Relaxed structures: SbTaAs2Cl2

Hydrostatic pressure was applied to SbTaAs2Cl2. The atoms and the lattice relaxed at each pressure.

SbTaAs2Cl2 (P3m1), at 2 GPa, relaxed in PBE+D3(BJ) (VASP):
{"group": "P3m1", "cell": {"a": 3.43, "c": 12.651}, "sites": [["As", "1a", 0, 0, 0.3985], ["As", "1c", "2/3", "1/3", 0.8847], ["Cl", "1a", 0, 0, 0.0821], ["Cl", "1c", "2/3", "1/3", 0.6244], ["Sb", "1c", "2/3", "1/3", 0.2514], ["Ta", "1a", 0, 0, 0.759]]}

SbTaAs2Cl2 (P3m1), at 4 GPa, relaxed in PBE+D3(BJ) (VASP):
{"group": "P3m1", "cell": {"a": 3.392, "c": 12.47}, "sites": [["As", "1a", 0, 0, 0.4022], ["As", "1c", "2/3", "1/3", 0.8865], ["Cl", "1a", 0, 0, 0.0796], ["Cl", "1c", "2/3", "1/3", 0.6217], ["Sb", "1c", "2/3", "1/3", 0.252], ["Ta", "1a", 0, 0, 0.758]]}

SbTaAs2Cl2 (P3m1), at 8 GPa, relaxed in PBE+D3(BJ) (VASP):
{"group": "P3m1", "cell": {"a": 3.09, "c": 13.528}, "sites": [["As", "1a", 0, 0, 0.414], ["As", "1c", "2/3", "1/3", 0.8963], ["Cl", "1a", 0, 0, 0.0862], ["Cl", "1c", "2/3", "1/3", 0.6157], ["Sb", "1c", "2/3", "1/3", 0.244], ["Ta", "1a", 0, 0, 0.7439]]}
